Relaxed structures: ScPd14Au

One point defect at a time was put into ScPd14Au: Pd vacancy (site 2 of 5); Pd vacancy (site 3 of 5). The perfect cell has 32 atoms. Its lattice was held, and the atoms relaxed.

ScPd14Au (P4/mmm), relaxed in r2SCAN:
{"group": "P4/mmm", "cell": {"a": 5.552, "c": 7.918}, "sites": [["Au", "1c", 0.5, 0.5, 0], ["Pd", "1b", 0, 0, 0.5], ["Pd", "1d", 0.5, 0.5, 0.5], ["Pd", "2e", 0, 0.5, 0.5], ["Pd", "2f", 0, 0.5, 0], ["Pd", "8r", 0.2484, 0.2484, 0.2509], ["Sc", "1a", 0, 0, 0]]}

ScPd14Au (P4/mmm), relaxed in PBEsol:
{"group": "P4/mmm", "cell": {"a": 5.506, "c": 7.85}, "sites": [["Au", "1c", 0.5, 0.5, 0], ["Pd", "1b", 0, 0, 0.5], ["Pd", "1d", 0.5, 0.5, 0.5], ["Pd", "2e", 0, 0.5, 0.5], ["Pd", "2f", 0, 0.5, 0], ["Pd", "8r", 0.2487, 0.2487, 0.2516], ["Sc", "1a", 0, 0, 0]]}

A neutral Pd vacancy (site 2 of 5) in ScPd14Au (P4/mmm), 32-atom cell, relaxed in r2SCAN:
{"group": "I4/mmm", "cell": {"a": 7.852, "c": 15.835}, "sites": [["Au", "4e", 0, 0, 0.2508], ["Pd", "2a", 0, 0, 0], ["Pd", "4c", 0, 0.5, 0], ["Pd", "8f", 0.25, 0.25, 0.25], ["Pd", "8h", 0.2499, 0.2499, 0], ["Pd", "16n", 0, 0.2481, 0.3781], ["Pd", "16n", 0, 0.2526, 0.1245], ["Sc", "4d", 0, 0.5, 0.25]]}

A neutral Pd vacancy (site 2 of 5) in ScPd14Au (P4/mmm), 32-atom cell, relaxed in PBEsol:
{"group": "I4/mmm", "cell": {"a": 7.787, "c": 15.701}, "sites": [["Au", "4e", 0, 0, 0.2508], ["Pd", "2a", 0, 0, 0], ["Pd", "4c", 0, 0.5, 0], ["Pd", "8f", 0.25, 0.25, 0.25], ["Pd", "8h", 0.2497, 0.2497, 0.5], ["Pd", "16n", 0, 0.2479, 0.3783], ["Pd", "16n", 0, 0.252, 0.1241], ["Sc", "4d", 0, 0.5, 0.25]]}

A neutral Pd vacancy (site 3 of 5) in ScPd14Au (P4/mmm), 32-atom cell, relaxed in r2SCAN:
{"group": "Fmmm", "cell": {"a": 11.104, "b": 11.104, "c": 15.835}, "sites": [["Au", "8c", 0, 0.25, 0.25], ["Pd", "4b", 0, 0, 0.5], ["Pd", "8e", 0.25, 0.25, 0], ["Pd", "8f", 0.25, 0.25, 0.25], ["Pd", "8g", 0.2465, 0, 0], ["Pd", "8h", 0, 0.2492, 0], ["Pd", "8i", 0, 0, 0.2507], ["Pd", "32p", 0.1233, 0.1222, 0.1226], ["Pd", "32p", 0.1272, 0.1248, 0.3762], ["Sc", "8d", 0.25, 0, 0.25]]}

A neutral Pd vacancy (site 3 of 5) in ScPd14Au (P4/mmm), 32-atom cell, relaxed in PBEsol:
{"group": "Fmmm", "cell": {"a": 11.013, "b": 11.013, "c": 15.701}, "sites": [["Au", "8c", 0, 0.25, 0.25], ["Pd", "4b", 0, 0, 0.5], ["Pd", "8e", 0.25, 0.25, 0], ["Pd", "8f", 0.25, 0.25, 0.25], ["Pd", "8g", 0.2465, 0, 0], ["Pd", "8h", 0, 0.2487, 0], ["Pd", "8i", 0, 0, 0.2504], ["Pd", "32p", 0.1233, 0.1226, 0.1224], ["Pd", "32p", 0.1268, 0.1248, 0.3764], ["Sc", "8d", 0.25, 0, 0.25]]}
